Relaxed structures: PbSi3C3Sn

The amount of P in a sheet of PbSi3C3Sn was varied, by putting it in place of one C atom (site 1 of 3) in cells of 32 and 16 atoms. In each cell the atoms and the in-plane lattice relaxed.

A sheet of PbSi3C3Sn, relaxed in PBE (GPAW):
8
Lattice="3.1508 0 0 -1.5754 2.7287 0 0 0 23.6822" pbc="T T F"
Sn 1.575 0.91 6.497
C 1.575 0.91 8.741
Si 0 0 9.327
C 0 0 11.243
Si 0 1.819 11.858
C 0 1.819 13.769
Si 1.575 0.91 14.383
Pb 1.575 0.91 17.196

P substituting for C (site 1 of 3) in a sheet of PbSi3C3Sn, 8.33% P, relaxed in PBE (GPAW):
32
Lattice="6.3761 0 0 -3.188 5.5218 0 0 0 23.6822" pbc="T T F"
Sn 1.612 0.931 6.36
Sn 4.764 0.931 6.36
Sn 3.188 3.66 6.36
Sn 0 3.681 6.456
C 1.617 0.934 8.657
C 4.759 0.934 8.657
C 0 3.681 8.725
C 3.188 3.654 8.657
Si 0 0 8.994
Si -1.587 2.765 9.281
Si 1.587 2.765 9.281
Si 0 5.514 9.281
P 0 0 11.197
C 3.188 0.003 11.236
C 1.597 2.759 11.236
C 4.779 2.759 11.236
Si 3.188 1.841 11.889
Si 0 2.027 11.969
Si -1.432 4.508 11.969
Si 1.432 4.508 11.969
C 3.188 1.841 13.78
C 0 1.869 13.845
C -1.57 4.588 13.845
C 1.57 4.588 13.845
Si 1.602 0.925 14.431
Si 4.774 0.925 14.431
Si 3.188 3.672 14.431
Si 0 3.681 14.581
Pb 1.596 0.921 17.207
Pb 4.78 0.921 17.207
Pb 3.188 3.679 17.207
Pb 0 3.681 17.48

P substituting for C (site 1 of 3) in a sheet of PbSi3C3Sn, 16.7% P, relaxed in PBE (GPAW):
16
Lattice="0 5.6031 0 -3.2088 0 0 0 0 23.6822" pbc="T T F"
Sn -1.604 0.954 6.204
Sn 0 3.707 6.311
C -1.604 0.968 8.556
C 0 3.714 8.636
Si 0 5.6 8.911
Si -1.604 2.814 9.226
P 0 0.017 11.166
C -1.604 2.796 11.244
Si 0 2.051 12.001
Si -1.604 4.474 12.096
C 0 1.893 13.871
C -1.604 4.644 13.945
Si -1.604 0.943 14.505
Si 0 3.722 14.629
Pb -1.604 0.929 17.287
Pb 0 3.73 17.44
